Computed properties of NaAsS2 (C2/c)

The starting structure is a calculated one from the Open Quantum Materials Database.

How was it computed?
We optimised the atoms and lattice with plane-wave PBEsol in VASP, keeping the symmetry. We then ran the hybrid HSE06 (VASP) on the result. For comparison we relaxed it with the machine-learned potential PET-MAD-S 1.6.

Computing times, on virtual CPUs of a shared Intel Xeon server
Method | k-points | One run
PBEsol (VASP) | 5×5×4 | not given
r2SCAN (VASP) | 5×5×4 | not given
TASK (GPAW) | 5×5×4 | 2 min on 2 CPUs
HSE06 (VASP) | 3×3×3 | not given
PET-MAD-S 1.6 | n/a | under 1 s on 1 CPU
One run is the wall time to compute the 8-atom cell from scratch, at fixed geometry with those k-points, plus any analysis of its bands, orbitals and charges, which differs between methods.

The formation energy's elemental references include the S8 molecule.

What does the calculation predict?
Property | PBEsol | HSE06 | PET-MAD-S 1.6
Band gap (eV) | 1.06 | 1.81 | n/a
Formation energy (eV/atom) | −0.608 | n/a | −0.727
Volume per atom (Å³) | 21.74 | n/a | 22.68
Bulk modulus (GPa) | 26 | n/a | 25
Harmonic-mean electron mass (m_e) | 0.349 | n/a | n/a

In PBEsol the gap is indirect; the valence edge is mainly S p and As s; the conduction edge is mainly As p and S p.

What is known of its stability?
At 0 K, PBEsol finds no imaginary vibration at the zone centre, though PET-MAD-S 1.6 finds a vibration that is very soft or unstable.

Where are the atoms?
data_NaAsS2
_symmetry_space_group_name_H-M 'C2/c'
_symmetry_Int_Tables_number 15
_cell_length_a 7.766
_cell_length_b 8.149
_cell_length_c 6.467
_cell_angle_alpha 90
_cell_angle_beta 121.79
_cell_angle_gamma 90
loop_
_atom_site_label
_atom_site_fract_x
_atom_site_fract_y
_atom_site_fract_z
Na1 0 0.1386 0.75
S1 0.2838 0.0883 0.2756
As1 0 0.4134 0.25